Relaxed structures: GaB2P3

One point defect at a time was put into GaB2P3: B vacancy (site 4 of 4); P vacancy (site 1 of 6); O interstitial. The perfect cell has 24 atoms. Its lattice was held, and the atoms relaxed.

GaB2P3 (Cm), relaxed in r2SCAN (our DFT code):
{"group": "Cm", "cell": {"a": 17.829, "b": 3.389, "c": 5.704, "beta": 90.15}, "sites": [["B", "2a", 0.0525, 0.5, 0.996], ["B", "2a", 0.2227, 0, 0.9939], ["B", "2a", 0.3921, 0.5, 0.0026], ["B", "2a", 0.4448, 0, 0.5103], ["Ga", "2a", 0.1071, 0, 0.4902], ["Ga", "2a", 0.2827, 0.5, 0.4922], ["P", "2a", 0.0434, 0.5, 0.6475], ["P", "2a", 0.1106, 0, 0.0912], ["P", "2a", 0.221, 0, 0.6538], ["P", "2a", 0.2792, 0.5, 0.0931], ["P", "2a", 0.3995, 0.5, 0.6416], ["P", "2a", 0.4449, 0, 0.1375]]}

GaB2P3 (Cm), relaxed in PBEsol (our DFT code):
{"group": "Cm", "cell": {"a": 17.749, "b": 3.371, "c": 5.68, "beta": 90.12}, "sites": [["B", "2a", 0.0524, 0.5, 0.9969], ["B", "2a", 0.2226, 0, 0.9953], ["B", "2a", 0.3922, 0.5, 0.0029], ["B", "2a", 0.4444, 0, 0.509], ["Ga", "2a", 0.107, 0, 0.4892], ["Ga", "2a", 0.283, 0.5, 0.4914], ["P", "2a", 0.0429, 0.5, 0.6487], ["P", "2a", 0.1106, 0, 0.0895], ["P", "2a", 0.2208, 0, 0.655], ["P", "2a", 0.2794, 0.5, 0.0914], ["P", "2a", 0.3999, 0.5, 0.6423], ["P", "2a", 0.4448, 0, 0.1383]]}

GaB2P3 (Cm), relaxed in SOGGA (VASP):
{"group": "Cm", "cell": {"a": 17.693, "b": 3.359, "c": 5.664, "beta": 90.1}, "sites": [["B", "2a", 0.0557, 0.5, 0.4918], ["B", "2a", 0.1077, 0, 0.997], ["B", "2a", 0.2774, 0.5, 0.0039], ["B", "2a", 0.4477, 0, 0.0026], ["Ga", "2a", 0.217, 0, 0.509], ["Ga", "2a", 0.393, 0.5, 0.5112], ["P", "2a", 0.0552, 0.5, 0.8615], ["P", "2a", 0.1, 0, 0.3575], ["P", "2a", 0.2206, 0, 0.9089], ["P", "2a", 0.2793, 0.5, 0.3447], ["P", "2a", 0.3894, 0.5, 0.9108], ["P", "2a", 0.4572, 0, 0.351]]}

GaB2P3 (Cm), relaxed in r2SCAN+rVV10 (our DFT code):
{"group": "Cm", "cell": {"a": 17.793, "b": 3.382, "c": 5.694, "beta": 90.14}, "sites": [["B", "2a", 0.0525, 0.5, 0.9962], ["B", "2a", 0.2226, 0, 0.9942], ["B", "2a", 0.3921, 0.5, 0.0027], ["B", "2a", 0.4447, 0, 0.51], ["Ga", "2a", 0.1071, 0, 0.4899], ["Ga", "2a", 0.2827, 0.5, 0.4919], ["P", "2a", 0.0434, 0.5, 0.6476], ["P", "2a", 0.1106, 0, 0.0911], ["P", "2a", 0.2209, 0, 0.6539], ["P", "2a", 0.2792, 0.5, 0.093], ["P", "2a", 0.3995, 0.5, 0.6417], ["P", "2a", 0.4449, 0, 0.1377]]}

A neutral B vacancy (site 4 of 4) in GaB2P3 (Cm), 24-atom cell, relaxed in r2SCAN (our DFT code) (doubtful: the cell, or its vacuum, may be too small for this result):
23
Lattice="-0.0073 -3.3893 5.7036 0.0073 -3.3893 -5.7036 8.9144 1.6946 -0.0114" pbc="T T T"
P 2.239 -2.809 -5.066
Ga 1.832 -3.272 -2.856
Ga 5.041 -1.684 -2.94
B 7.81 -3.392 -2.849
P 0.704 -5.08 -2.157
P 3.912 -3.397 -2.01
P 7.099 -1.673 -2.039
P 0.698 -1.699 -1.726
B 0.815 -5.069 -0.201
B 4.05 -3.46 -0.091
B 4.075 0.079 -0.08
B 7.04 -5.102 -0.002
B 6.947 -1.678 0.009
P 5.124 -5.068 0.476
P 4.941 -1.709 0.494
P 2.229 -3.96 0.635
P 7.919 -3.385 0.742
P 7.765 -0.018 0.829
Ga 5.027 -1.709 2.757
Ga 1.812 -3.506 2.851
B 7.973 -3.396 2.892
P 3.886 -3.383 3.706
P 7.103 -1.721 3.654

A neutral B vacancy (site 4 of 4) in GaB2P3 (Cm), 24-atom cell, relaxed in PBEsol (our DFT code) (doubtful: the cell, or its vacuum, may be too small for this result):
23
Lattice="-0.0057 -3.3712 5.6802 0.0057 -3.3712 -5.6802 8.8743 1.6856 -0.009" pbc="T T T"
P 2.231 -2.805 -5.054
Ga 5.021 -1.672 -2.939
B 7.765 -3.372 -2.838
Ga 1.809 -3.236 -2.848
P 0.692 -5.053 -2.145
P 3.884 -3.379 -2
P 7.075 -1.662 -2.024
P 0.675 -1.693 -1.657
B 0.812 -5.042 -0.199
B 4.031 -3.438 -0.088
B 4.062 0.073 -0.075
B 7.02 -5.074 0.002
B 6.921 -1.671 0.013
P 5.106 -5.04 0.46
P 4.929 -1.701 0.477
P 2.22 -3.925 0.621
P 7.888 -3.367 0.749
P 7.742 -0.02 0.827
Ga 5.014 -1.7 2.736
Ga 1.788 -3.509 2.835
B 7.939 -3.378 2.879
P 7.085 -1.713 3.647
P 3.857 -3.362 3.694

A neutral B vacancy (site 4 of 4) in GaB2P3 (Cm), 24-atom cell, relaxed in SOGGA (VASP) (doubtful: the cell, or its vacuum, may be too small for this result):
23
Lattice="-0.0049 -3.359 5.6638 0.0049 -3.359 -5.6638 8.8465 1.6795 -0.0078" pbc="T T T"
P 2.222 -2.797 -5.041
Ga 5.004 -1.665 -2.934
B 7.734 -3.36 -2.831
Ga 1.797 -3.214 -2.841
P 0.689 -5.034 -2.141
P 3.869 -3.368 -1.996
P 7.054 -1.655 -2.017
P 0.669 -1.688 -1.628
B 0.808 -5.023 -0.2
B 4.019 -3.424 -0.087
B 4.049 0.071 -0.072
B 7.004 -5.055 0.003
B 6.901 -1.665 0.014
P 5.093 -5.021 0.456
P 4.916 -1.695 0.472
P 2.214 -3.909 0.619
P 7.865 -3.354 0.749
P 7.725 -0.021 0.824
Ga 5.002 -1.695 2.725
Ga 1.776 -3.506 2.826
B 7.919 -3.366 2.869
P 7.066 -1.708 3.639
P 3.839 -3.349 3.684

A neutral B vacancy (site 4 of 4) in GaB2P3 (Cm), 24-atom cell, relaxed in r2SCAN+rVV10 (our DFT code) (doubtful: the cell, or its vacuum, may be too small for this result):
23
Lattice="-0.007 -3.3819 5.6945 0.007 -3.3819 -5.6945 8.8964 1.6909 -0.0109" pbc="T T T"
P 2.23 -2.809 -5.06
Ga 1.826 -3.262 -2.854
Ga 5.031 -1.679 -2.939
B 7.793 -3.385 -2.846
P 0.702 -5.068 -2.154
P 3.903 -3.39 -2.008
P 7.085 -1.67 -2.035
P 0.7 -1.696 -1.706
B 0.812 -5.057 -0.201
B 4.04 -3.451 -0.091
B 4.065 0.077 -0.079
B 7.029 -5.09 -0.001
B 6.934 -1.675 0.01
P 5.115 -5.057 0.474
P 4.931 -1.705 0.492
P 2.221 -3.945 0.631
P 7.904 -3.378 0.744
P 7.759 -0.019 0.826
Ga 1.805 -3.502 2.843
Ga 5.018 -1.706 2.75
B 7.96 -3.389 2.891
P 7.09 -1.717 3.65
P 3.875 -3.376 3.7

A neutral P vacancy (site 1 of 6) in GaB2P3 (Cm), 24-atom cell, spin-polarized, relaxed in r2SCAN (our DFT code) (doubtful: the cell, or its vacuum, may be too small for this result):
23
Lattice="-0.0073 -3.3893 5.7036 0.0073 -3.3893 -5.7036 8.9144 1.6946 -0.0114" pbc="T T T"
Ga 5.031 -1.721 -2.96
Ga 1.9 -3.393 -2.946
B 7.937 -3.396 -2.326
P 3.914 -3.396 -1.99
P 0.82 -1.685 -2.004
P 7.087 -1.719 -2.03
P 0.837 -5.082 -1.917
B 6.685 -4.314 -0.236
B 6.683 -2.479 -0.234
B 1.28 -1.665 -0.158
B 4.07 0.016 -0.078
B 3.852 -3.407 -0.035
B 1.013 -5.082 0.062
P 4.95 -4.994 0.479
P 1.964 -3.359 0.521
P 4.935 -1.793 0.475
P 2.086 -0.008 0.498
P 8.049 -3.409 0.9
Ga 5.027 -1.671 2.735
Ga 1.925 -3.376 2.788
B 7.941 -3.393 3.025
P 3.979 -3.386 3.697
P 7.077 -1.681 3.668

A neutral P vacancy (site 1 of 6) in GaB2P3 (Cm), 24-atom cell, spin-polarized, relaxed in PBEsol (our DFT code) (doubtful: the cell, or its vacuum, may be too small for this result):
23
Lattice="-0.0057 -3.3712 5.6802 0.0057 -3.3712 -5.6802 8.8743 1.6856 -0.009" pbc="T T T"
Ga 5.018 -1.717 -2.954
Ga 1.893 -3.372 -2.936
B 7.905 -3.38 -2.341
P 3.895 -3.376 -1.964
P 0.802 -1.669 -1.986
P 7.063 -1.709 -2.019
P 0.831 -5.049 -1.895
B 6.658 -4.295 -0.24
B 6.654 -2.462 -0.235
B 1.277 -1.655 -0.157
B 4.053 0.015 -0.063
B 3.83 -3.388 -0.021
B 1.005 -5.058 0.073
P 4.928 -4.967 0.469
P 1.946 -3.341 0.516
P 4.91 -1.783 0.468
P 2.08 -0.009 0.489
P 8.014 -3.394 0.902
Ga 5.007 -1.663 2.722
Ga 1.92 -3.351 2.777
B 7.893 -3.378 2.999
P 3.961 -3.374 3.697
P 7.052 -1.676 3.653

A neutral P vacancy (site 1 of 6) in GaB2P3 (Cm), 24-atom cell, spin-polarized, relaxed in SOGGA (VASP) (doubtful: the cell, or its vacuum, may be too small for this result):
23
Lattice="-0.0049 -3.359 5.6638 0.0049 -3.359 -5.6638 8.8465 1.6795 -0.0078" pbc="T T T"
Ga 1.887 -3.362 -2.929
Ga 4.998 -1.709 -2.948
B 7.871 -3.367 -2.327
P 3.882 -3.364 -1.953
P 0.797 -1.664 -1.982
P 7.037 -1.695 -2.017
P 0.824 -5.029 -1.879
B 6.645 -4.284 -0.242
B 6.641 -2.45 -0.236
B 1.269 -1.647 -0.155
B 4.045 0.015 -0.057
B 3.818 -3.376 -0.016
B 1.008 -5.042 0.081
P 4.917 -4.949 0.466
P 1.94 -3.328 0.515
P 4.898 -1.777 0.465
P 2.08 -0.009 0.487
P 7.994 -3.384 0.9
Ga 4.989 -1.658 2.713
Ga 1.91 -3.336 2.768
B 7.866 -3.367 2.98
P 7.028 -1.678 3.639
P 3.943 -3.361 3.689

A neutral P vacancy (site 1 of 6) in GaB2P3 (Cm), 24-atom cell, spin-polarized, relaxed in r2SCAN+rVV10 (our DFT code) (doubtful: the cell, or its vacuum, may be too small for this result):
23
Lattice="-0.007 -3.3819 5.6945 0.007 -3.3819 -5.6945 8.8964 1.6909 -0.0109" pbc="T T T"
Ga 5.024 -1.72 -2.957
Ga 1.897 -3.383 -2.941
B 7.924 -3.389 -2.338
P 3.906 -3.388 -1.984
P 0.815 -1.681 -1.997
P 7.075 -1.715 -2.027
P 0.838 -5.071 -1.917
B 6.674 -4.309 -0.235
B 6.673 -2.469 -0.231
B 1.264 -1.66 -0.149
B 4.062 0.016 -0.076
B 3.843 -3.398 -0.032
B 1.01 -5.072 0.062
P 4.94 -4.985 0.479
P 1.956 -3.353 0.523
P 4.925 -1.787 0.475
P 2.081 -0.007 0.499
P 8.034 -3.403 0.9
Ga 5.017 -1.666 2.731
Ga 1.924 -3.371 2.784
B 7.923 -3.386 3.017
P 3.973 -3.38 3.692
P 7.064 -1.678 3.661

A neutral O interstitial in GaB2P3 (Cm), 24-atom cell, relaxed in r2SCAN (our DFT code):
25
Lattice="-0.0073 -3.3893 5.7036 0.0073 -3.3893 -5.7036 8.9144 1.6946 -0.0114" pbc="T T T"
Ga 1.905 -3.456 -2.969
Ga 5.042 -1.65 -2.953
B 7.958 -3.414 -2.846
P 0.783 -5.154 -2.054
P 0.759 -1.757 -2.066
P 7.129 -1.717 -2.103
P 3.857 -3.248 -1.909
B 3.963 -0.048 -0.168
B 0.832 -5.228 -0.067
B 0.925 -1.804 -0.081
B 7.032 -1.668 -0.05
B 6.956 -5.13 -0.025
B 3.766 -3.683 -0.037
P 4.92 -5.244 0.46
P 1.806 -3.596 0.472
P 1.967 -0.126 0.456
P 5.157 -1.372 0.605
P 7.857 -3.443 0.736
P 7.965 -0.02 0.734
O 4.346 -2.726 0.818
Ga 1.911 -3.462 2.742
B 7.901 -3.412 2.851
Ga 5.078 -1.443 2.888
P 3.976 -3.281 3.604
P 7.148 -1.703 3.645

A neutral O interstitial in GaB2P3 (Cm), 24-atom cell, relaxed in PBEsol (our DFT code):
25
Lattice="-0.0057 -3.3712 5.6802 0.0057 -3.3712 -5.6802 8.8743 1.6856 -0.009" pbc="T T T"
Ga 1.89 -3.435 -2.961
Ga 5.04 -1.627 -2.963
B 7.923 -3.395 -2.842
P 0.732 -1.745 -2.054
P 7.11 -1.709 -2.089
P 0.779 -5.133 -2.039
P 3.81 -3.157 -1.86
B 3.917 -0.081 -0.179
B 0.822 -5.209 -0.061
B 0.917 -1.799 -0.078
B 6.922 -5.111 -0.029
B 3.761 -3.683 -0.018
B 7.007 -1.655 -0.048
P 4.901 -5.254 0.437
P 1.949 -0.13 0.443
P 1.8 -3.577 0.463
P 5.133 -1.368 0.6
P 7.812 -3.424 0.735
P 7.933 -0.019 0.735
O 4.407 -2.779 0.856
Ga 1.912 -3.453 2.727
B 7.845 -3.386 2.828
Ga 5.036 -1.366 2.887
P 3.973 -3.242 3.583
P 7.111 -1.687 3.628

A neutral O interstitial in GaB2P3 (Cm), 24-atom cell, relaxed in SOGGA (VASP):
25
Lattice="-0.0049 -3.359 5.6638 0.0049 -3.359 -5.6638 8.8465 1.6795 -0.0078" pbc="T T T"
Ga 1.881 -3.423 -2.954
Ga 5.033 -1.618 -2.965
B 7.9 -3.384 -2.838
P 7.092 -1.704 -2.081
P 0.781 -5.119 -2.031
P 0.719 -1.738 -2.049
P 3.78 -3.108 -1.835
B 3.893 -0.095 -0.184
B 0.817 -5.195 -0.057
B 0.914 -1.796 -0.078
B 6.898 -5.096 -0.031
B 3.755 -3.68 -0.01
B 6.988 -1.646 -0.047
P 4.886 -5.253 0.429
P 1.941 -0.132 0.439
P 1.796 -3.565 0.463
P 5.117 -1.364 0.601
P 7.781 -3.411 0.733
P 7.911 -0.018 0.734
O 4.434 -2.795 0.867
Ga 1.913 -3.447 2.72
B 7.809 -3.368 2.814
Ga 5.007 -1.326 2.885
P 3.969 -3.222 3.568
P 7.081 -1.675 3.616

A neutral O interstitial in GaB2P3 (Cm), 24-atom cell, relaxed in r2SCAN+rVV10 (our DFT code):
25
Lattice="-0.007 -3.3819 5.6945 0.007 -3.3819 -5.6945 8.8964 1.6909 -0.0109" pbc="T T T"
Ga 1.904 -3.449 -2.966
Ga 5.035 -1.639 -2.952
B 7.943 -3.407 -2.844
P 0.784 -5.144 -2.052
P 0.757 -1.755 -2.063
P 7.116 -1.715 -2.099
P 3.847 -3.224 -1.898
B 3.952 -0.05 -0.17
B 0.829 -5.223 -0.066
B 0.924 -1.805 -0.081
B 7.017 -1.668 -0.05
B 6.941 -5.121 -0.025
B 3.758 -3.676 -0.032
P 4.91 -5.235 0.458
P 1.8 -3.592 0.471
P 1.964 -0.129 0.454
P 5.146 -1.37 0.604
P 7.839 -3.438 0.736
P 7.95 -0.022 0.733
O 4.334 -2.722 0.829
Ga 1.911 -3.457 2.736
B 7.883 -3.405 2.844
Ga 5.067 -1.425 2.884
P 3.971 -3.265 3.596
P 7.133 -1.7 3.639
